Relaxed structures: Ga7P5As2

In Ga7P5As2, every P atom was replaced by N or Sb. Each began in the structure of Ga7P5As2, and the atoms and the lattice relaxed within its symmetry.

Ga7P5As2 (R3m), relaxed in GAM (VASP):
{"group": "R3m", "cell": {"a": 3.957, "c": 67.92}, "sites": [["As", "3a", 0, 0, 0.6083], ["As", "3a", 0, 0, 0.8915], ["Ga", "3a", 0, 0, 0.0016], ["Ga", "3a", 0, 0, 0.1412], ["Ga", "3a", 0, 0, 0.2883], ["Ga", "3a", 0, 0, 0.4282], ["Ga", "3a", 0, 0, 0.5714], ["Ga", "3a", 0, 0, 0.7148], ["Ga", "3a", 0, 0, 0.8545], ["P", "3a", 0, 0, 0.0368], ["P", "3a", 0, 0, 0.1765], ["P", "3a", 0, 0, 0.3235], ["P", "3a", 0, 0, 0.4633], ["P", "3a", 0, 0, 0.75]]}

Ga7P5As2 (R3m), relaxed in r2SCAN+D3(BJ)-ATM+SOC (our DFT code):
{"group": "R3m", "cell": {"a": 3.884, "c": 66.61}, "sites": [["As", "3a", 0, 0, 0.1081], ["As", "3a", 0, 0, 0.392], ["Ga", "3a", 0, 0, 0.1448], ["Ga", "3a", 0, 0, 0.2853], ["Ga", "3a", 0, 0, 0.4285], ["Ga", "3a", 0, 0, 0.5718], ["Ga", "3a", 0, 0, 0.7123], ["Ga", "3a", 0, 0, 0.8583], ["Ga", "3a", 0, 0, 0.9989], ["P", "3a", 0, 0, 0.25], ["P", "3a", 0, 0, 0.5365], ["P", "3a", 0, 0, 0.6771], ["P", "3a", 0, 0, 0.8229], ["P", "3a", 0, 0, 0.9635]]}

Ga7P5As2 (R3m), relaxed in HSE06 (our DFT code):
{"group": "R3m", "cell": {"a": 3.908, "c": 67.022}, "sites": [["As", "3a", 0, 0, 0.1081], ["As", "3a", 0, 0, 0.392], ["Ga", "3a", 0, 0, 0.1448], ["Ga", "3a", 0, 0, 0.2853], ["Ga", "3a", 0, 0, 0.4285], ["Ga", "3a", 0, 0, 0.5718], ["Ga", "3a", 0, 0, 0.7123], ["Ga", "3a", 0, 0, 0.8583], ["Ga", "3a", 0, 0, 0.9989], ["P", "3a", 0, 0, 0.25], ["P", "3a", 0, 0, 0.5365], ["P", "3a", 0, 0, 0.677], ["P", "3a", 0, 0, 0.8229], ["P", "3a", 0, 0, 0.9635]]}

Ga7P5As2 (R3m), relaxed in PBE0+SOC (our DFT code):
{"group": "R3m", "cell": {"a": 3.903, "c": 66.976}, "sites": [["As", "3a", 0, 0, 0.1081], ["As", "3a", 0, 0, 0.392], ["Ga", "3a", 0, 0, 0.1448], ["Ga", "3a", 0, 0, 0.2853], ["Ga", "3a", 0, 0, 0.4285], ["Ga", "3a", 0, 0, 0.5718], ["Ga", "3a", 0, 0, 0.7123], ["Ga", "3a", 0, 0, 0.8583], ["Ga", "3a", 0, 0, 0.9989], ["P", "3a", 0, 0, 0.25], ["P", "3a", 0, 0, 0.5365], ["P", "3a", 0, 0, 0.677], ["P", "3a", 0, 0, 0.8229], ["P", "3a", 0, 0, 0.9635]]}

Ga7P5As2 (R3m), relaxed in LDA (CP2K):
{"group": "R3m", "cell": {"a": 3.864, "c": 66.277}, "sites": [["As", "3a", 0, 0, 0.608], ["As", "3a", 0, 0, 0.8918], ["Ga", "3a", 0, 0, 0.0012], ["Ga", "3a", 0, 0, 0.1417], ["Ga", "3a", 0, 0, 0.2878], ["Ga", "3a", 0, 0, 0.4282], ["Ga", "3a", 0, 0, 0.5715], ["Ga", "3a", 0, 0, 0.7147], ["Ga", "3a", 0, 0, 0.8551], ["P", "3a", 0, 0, 0.0365], ["P", "3a", 0, 0, 0.177], ["P", "3a", 0, 0, 0.323], ["P", "3a", 0, 0, 0.4635], ["P", "3a", 0, 0, 0.75]]}

Ga7N5As2 (R3m), unstable to distortion according to a learned potential, relaxed in PBEsol (our DFT code):
{"group": "R3m", "cell": {"a": 3.204, "c": 67.393}, "sites": [["As", "3a", 0, 0, 0.6204], ["As", "3a", 0, 0, 0.873], ["Ga", "3a", 0, 0, 0.0154], ["Ga", "3a", 0, 0, 0.1307], ["Ga", "3a", 0, 0, 0.3104], ["Ga", "3a", 0, 0, 0.4256], ["Ga", "3a", 0, 0, 0.5713], ["Ga", "3a", 0, 0, 0.7205], ["Ga", "3a", 0, 0, 0.8362], ["N", "3a", 0, 0, 0.0441], ["N", "3a", 0, 0, 0.1595], ["N", "3a", 0, 0, 0.3391], ["N", "3a", 0, 0, 0.4544], ["N", "3a", 0, 0, 0.7493]]}

Ga7N5As2 (R3m), unstable to distortion according to a learned potential, relaxed in HSE06 (our DFT code):
{"group": "R3m", "cell": {"a": 3.225, "c": 68.957}, "sites": [["As", "3a", 0, 0, 0.13], ["As", "3a", 0, 0, 0.3753], ["Ga", "3a", 0, 0, 0.1659], ["Ga", "3a", 0, 0, 0.2785], ["Ga", "3a", 0, 0, 0.4345], ["Ga", "3a", 0, 0, 0.5744], ["Ga", "3a", 0, 0, 0.6866], ["Ga", "3a", 0, 0, 0.8703], ["Ga", "3a", 0, 0, 0.9827], ["N", "3a", 0, 0, 0.2504], ["N", "3a", 0, 0, 0.5462], ["N", "3a", 0, 0, 0.6585], ["N", "3a", 0, 0, 0.8421], ["N", "3a", 0, 0, 0.9545]]}

Ga7Sb5As2 (R3m), relaxed in r2SCAN (our DFT code):
{"group": "R3m", "cell": {"a": 4.251, "c": 72.727}, "sites": [["As", "3a", 0, 0, 0.6053], ["As", "3a", 0, 0, 0.8947], ["Ga", "3a", 0, 0, 0.1452], ["Ga", "3a", 0, 0, 0.2819], ["Ga", "3a", 0, 0, 0.4294], ["Ga", "3a", 0, 0, 0.5714], ["Ga", "3a", 0, 0, 0.7136], ["Ga", "3a", 0, 0, 0.8609], ["Ga", "3a", 0, 0, 0.9978], ["Sb", "3a", 0, 0, 0.0342], ["Sb", "3a", 0, 0, 0.1815], ["Sb", "3a", 0, 0, 0.3185], ["Sb", "3a", 0, 0, 0.4658], ["Sb", "3a", 0, 0, 0.75]]}

Ga7Sb5As2 (R3m), relaxed in PBEsol (our DFT code):
{"group": "R3m", "cell": {"a": 4.238, "c": 72.499}, "sites": [["As", "3a", 0, 0, 0.1052], ["As", "3a", 0, 0, 0.3947], ["Ga", "3a", 0, 0, 0.0023], ["Ga", "3a", 0, 0, 0.139], ["Ga", "3a", 0, 0, 0.2865], ["Ga", "3a", 0, 0, 0.4287], ["Ga", "3a", 0, 0, 0.5706], ["Ga", "3a", 0, 0, 0.7182], ["Ga", "3a", 0, 0, 0.8548], ["Sb", "3a", 0, 0, 0.2501], ["Sb", "3a", 0, 0, 0.5342], ["Sb", "3a", 0, 0, 0.6816], ["Sb", "3a", 0, 0, 0.8185], ["Sb", "3a", 0, 0, 0.9658]]}

Ga7Sb5As2 (R3m), relaxed in GAM (VASP):
{"group": "R3m", "cell": {"a": 4.38, "c": 74.902}, "sites": [["As", "3a", 0, 0, 0.6052], ["As", "3a", 0, 0, 0.8944], ["Ga", "3a", 0, 0, 0.1451], ["Ga", "3a", 0, 0, 0.282], ["Ga", "3a", 0, 0, 0.4294], ["Ga", "3a", 0, 0, 0.5713], ["Ga", "3a", 0, 0, 0.7137], ["Ga", "3a", 0, 0, 0.8607], ["Ga", "3a", 0, 0, 0.9979], ["Sb", "3a", 0, 0, 0.0344], ["Sb", "3a", 0, 0, 0.1813], ["Sb", "3a", 0, 0, 0.3187], ["Sb", "3a", 0, 0, 0.4657], ["Sb", "3a", 0, 0, 0.7501]]}

Ga7Sb5As2 (R3m), relaxed in r2SCAN+D3(BJ)-ATM+SOC (our DFT code):
{"group": "R3m", "cell": {"a": 4.233, "c": 72.416}, "sites": [["As", "3a", 0, 0, 0.1052], ["As", "3a", 0, 0, 0.3947], ["Ga", "3a", 0, 0, 0.0023], ["Ga", "3a", 0, 0, 0.139], ["Ga", "3a", 0, 0, 0.2865], ["Ga", "3a", 0, 0, 0.4286], ["Ga", "3a", 0, 0, 0.5706], ["Ga", "3a", 0, 0, 0.7182], ["Ga", "3a", 0, 0, 0.8548], ["Sb", "3a", 0, 0, 0.25], ["Sb", "3a", 0, 0, 0.5342], ["Sb", "3a", 0, 0, 0.6816], ["Sb", "3a", 0, 0, 0.8185], ["Sb", "3a", 0, 0, 0.9658]]}

Ga7Sb5As2 (R3m), relaxed in HSE06 (our DFT code):
{"group": "R3m", "cell": {"a": 4.255, "c": 72.868}, "sites": [["As", "3a", 0, 0, 0.1054], ["As", "3a", 0, 0, 0.3947], ["Ga", "3a", 0, 0, 0.0021], ["Ga", "3a", 0, 0, 0.1393], ["Ga", "3a", 0, 0, 0.2864], ["Ga", "3a", 0, 0, 0.4286], ["Ga", "3a", 0, 0, 0.5707], ["Ga", "3a", 0, 0, 0.7179], ["Ga", "3a", 0, 0, 0.8549], ["Sb", "3a", 0, 0, 0.25], ["Sb", "3a", 0, 0, 0.5343], ["Sb", "3a", 0, 0, 0.6814], ["Sb", "3a", 0, 0, 0.8186], ["Sb", "3a", 0, 0, 0.9657]]}

Ga7Sb5As2 (R3m), relaxed in PBE0+SOC (our DFT code):
{"group": "R3m", "cell": {"a": 4.247, "c": 72.834}, "sites": [["As", "3a", 0, 0, 0.6053], ["As", "3a", 0, 0, 0.8945], ["Ga", "3a", 0, 0, 0.145], ["Ga", "3a", 0, 0, 0.2822], ["Ga", "3a", 0, 0, 0.4293], ["Ga", "3a", 0, 0, 0.5714], ["Ga", "3a", 0, 0, 0.7137], ["Ga", "3a", 0, 0, 0.8607], ["Ga", "3a", 0, 0, 0.998], ["Sb", "3a", 0, 0, 0.0343], ["Sb", "3a", 0, 0, 0.1813], ["Sb", "3a", 0, 0, 0.3187], ["Sb", "3a", 0, 0, 0.4657], ["Sb", "3a", 0, 0, 0.75]]}

Ga7Sb5As2 (R3m), relaxed in LDA (CP2K):
{"group": "R3m", "cell": {"a": 4.204, "c": 71.891}, "sites": [["As", "3a", 0, 0, 0.1053], ["As", "3a", 0, 0, 0.3946], ["Ga", "3a", 0, 0, 0.0022], ["Ga", "3a", 0, 0, 0.1391], ["Ga", "3a", 0, 0, 0.2865], ["Ga", "3a", 0, 0, 0.4287], ["Ga", "3a", 0, 0, 0.5706], ["Ga", "3a", 0, 0, 0.7181], ["Ga", "3a", 0, 0, 0.8548], ["Sb", "3a", 0, 0, 0.25], ["Sb", "3a", 0, 0, 0.5343], ["Sb", "3a", 0, 0, 0.6815], ["Sb", "3a", 0, 0, 0.8185], ["Sb", "3a", 0, 0, 0.9658]]}
